Relaxed structures: ZrSeTe

One point defect at a time was put into ZrSeTe: Se vacancy; Se interstitial. The perfect cell has 27 atoms. Its lattice was held, and the atoms relaxed.

A neutral Se vacancy in ZrSeTe (P3m1), 27-atom cell, relaxed in PBE+D3(BJ) (VASP):
{"group": "R3m", "cell": {"a": 11.402, "c": 19.035}, "sites": [["Se", "3a", 0, 0, 0.3127], ["Se", "3a", 0, 0, 0.643], ["Se", "18c", 0.0022, 0.33, 0.9767], ["Te", "9b", 0.2105, 0.1053, 0.126], ["Te", "9b", 0.2187, 0.1094, 0.798], ["Te", "9b", 0.2218, 0.4435, 0.1306], ["Zr", "9b", 0.0862, 0.5431, 0.5537], ["Zr", "9b", 0.1106, 0.5553, 0.229], ["Zr", "9b", 0.1106, 0.5553, 0.8988]]}

A neutral Se interstitial in ZrSeTe (P3m1), 27-atom cell, relaxed in PBE+D3(BJ) (VASP):
{"group": "R3m", "cell": {"a": 11.402, "c": 19.035}, "sites": [["Se", "3a", 0, 0, 0.2], ["Se", "9b", 0.2156, 0.1078, 0.4165], ["Se", "9b", 0.2212, 0.4423, 0.4218], ["Se", "9b", 0.2212, 0.1106, 0.0852], ["Te", "9b", 0.0658, 0.5329, 0.9012], ["Te", "9b", 0.1078, 0.5539, 0.5717], ["Te", "9b", 0.1093, 0.2185, 0.5737], ["Zr", "3a", 0, 0, 0.0003], ["Zr", "3a", 0, 0, 0.3335], ["Zr", "3a", 0, 0, 0.6769], ["Zr", "18c", 0.0028, 0.3345, 0.6737]]}
